Relaxed structures: NpPt

Films of NpPt with (010) faces were cut to different thicknesses. Each has the bulk's composition, and bare surfaces. The in-plane lattice was held at the bulk's, and all atoms relaxed.

NpPt (Cmcm), spin-polarized, relaxed in LDA:
{"group": "Cmcm", "cell": {"a": 3.921, "b": 10.183, "c": 4.156}, "sites": [["Np", "4c", 0, 0.1337, 0.25], ["Pt", "4c", 0, 0.4038, 0.25]]}

The (010) surface of NpPt (Cmcm), 5.1 Å film, spin-polarized, relaxed in PBEsol:
4
Lattice="4.2337 0 0 0 3.9105 0 0 0 15.7842" pbc="T T F"
Np 1.058 1.955 6.571
Pt 3.175 0 6.916
Pt 1.058 0 8.868
Np 3.175 1.955 9.213

The (010) surface of NpPt (Cmcm), 5.1 Å film, spin-polarized, relaxed in LDA:
4
Lattice="4.1561 0 0 0 3.9216 0 0 0 15.7842" pbc="T T F"
Np 1.039 1.961 6.6
Pt 3.117 0 6.912
Pt 1.039 0 8.872
Np 3.117 1.961 9.184

The (010) surface of NpPt (Cmcm), 10.3 Å film, spin-polarized, relaxed in LDA:
8
Lattice="4.1561 0 0 0 3.9216 0 0 0 20.9297" pbc="T T F"
Np 1.039 1.961 6.601
Pt 3.117 0 6.936
Pt 1.039 0 8.867
Np 3.117 1.961 9.299
Np 1.039 0 11.63
Pt 3.117 1.961 12.063
Pt 1.039 1.961 13.993
Np 3.117 0 14.329

The (010) surface of NpPt (Cmcm), 15.4 Å film, spin-polarized, relaxed in PBEsol:
12
Lattice="4.2337 0 0 0 3.9105 0 0 0 26.0751" pbc="T T F"
Np 1.058 1.955 6.553
Pt 3.175 0 6.912
Pt 1.058 0 8.83
Np 3.175 1.955 9.302
Np 1.058 0 11.628
Pt 3.175 1.955 12.085
Pt 1.058 1.955 13.99
Np 3.175 0 14.447
Np 1.058 1.955 16.773
Pt 3.175 0 17.245
Pt 1.058 0 19.163
Np 3.175 1.955 19.522

The (010) surface of NpPt (Cmcm), 15.4 Å film, spin-polarized, relaxed in LDA:
12
Lattice="4.1561 0 0 0 3.9216 0 0 0 26.0751" pbc="T T F"
Np 1.039 1.961 6.636
Pt 3.117 0 6.968
Pt 1.039 0 8.906
Np 3.117 1.961 9.319
Np 1.039 0 11.665
Pt 3.117 1.961 12.071
Pt 1.039 1.961 14.004
Np 3.117 0 14.41
Np 1.039 1.961 16.757
Pt 3.117 0 17.169
Pt 1.039 0 19.107
Np 3.117 1.961 19.439

The (010) surface of NpPt (Cmcm), 20.6 Å film, spin-polarized, relaxed in PBEsol:
16
Lattice="4.2337 0 0 0 3.9105 0 0 0 31.2205" pbc="T T F"
Np 1.058 1.955 6.553
Pt 3.175 0 6.909
Pt 1.058 0 8.831
Np 3.175 1.955 9.3
Np 1.058 0 11.629
Pt 3.175 1.955 12.085
Pt 1.058 1.955 14.006
Np 3.175 0 14.429
Np 1.058 1.955 16.792
Pt 3.175 0 17.214
Pt 1.058 0 19.136
Np 3.175 1.955 19.592
Np 1.058 0 21.921
Pt 3.175 1.955 22.39
Pt 1.058 1.955 24.311
Np 3.175 0 24.668

The (010) surface of NpPt (Cmcm), 20.6 Å film, spin-polarized, relaxed in LDA:
16
Lattice="4.1561 0 0 0 3.9216 0 0 0 31.2205" pbc="T T F"
Np 1.039 1.961 6.66
Pt 3.117 0 6.992
Pt 1.039 0 8.93
Np 3.117 1.961 9.344
Np 1.039 0 11.69
Pt 3.117 1.961 12.098
Pt 1.039 1.961 14.04
Np 3.117 0 14.429
Np 1.039 1.961 16.792
Pt 3.117 0 17.18
Pt 1.039 0 19.123
Np 3.117 1.961 19.531
Np 1.039 0 21.876
Pt 3.117 1.961 22.291
Pt 1.039 1.961 24.228
Np 3.117 0 24.56
